Relaxed structures: NbCu2

Superlattices of NbCu2 and NbNi2 were built with (110) interfaces. Each has n planes of Cu and then n of Ni, and n was varied. Each stands free: its atoms and lattice relaxed, so the two kinds of layer share one in-plane lattice. The two pure crystals are given unstrained, in the same structure.

NbCu2 (Fd-3m), spin-polarized, relaxed in PBEsol (our DFT code):
{"group": "Fd-3m", "origin": 2, "cell": {"a": 6.842}, "sites": [["Cu", "16d", 0, 0, 0.5], ["Nb", "8a", 0.125, 0.125, 0.125]]}

NbCuNi (Imma), 1 + 1 superlattice, relaxed in r2SCAN (VASP):
{"group": "Imma", "cell": {"a": 4.783, "b": 4.859, "c": 6.774}, "sites": [["Cu", "4d", 0.25, 0.25, 0.75], ["Nb", "4e", 0, 0.25, 0.3702], ["Ni", "4a", 0, 0, 0]]}

NbCuNi (Pma2), 2 + 2 superlattice, relaxed in r2SCAN (VASP):
{"group": "Pma2", "cell": {"a": 4.822, "b": 6.785, "c": 4.822}, "sites": [["Cu", "2a", 0, 0, 0.0019], ["Cu", "2c", 0.25, 0.249, 0.2494], ["Nb", "2c", 0.25, 0.6124, 0.9936], ["Nb", "2c", 0.25, 0.8632, 0.5126], ["Ni", "2b", 0, 0.5, 0.4983], ["Ni", "2c", 0.25, 0.2495, 0.7442]]}

NbNi2 (Fd-3m), relaxed in PBEsol (our DFT code):
{"group": "Fd-3m", "origin": 2, "cell": {"a": 6.701}, "sites": [["Nb", "8a", 0.125, 0.125, 0.125], ["Ni", "16d", 0, 0, 0.5]]}
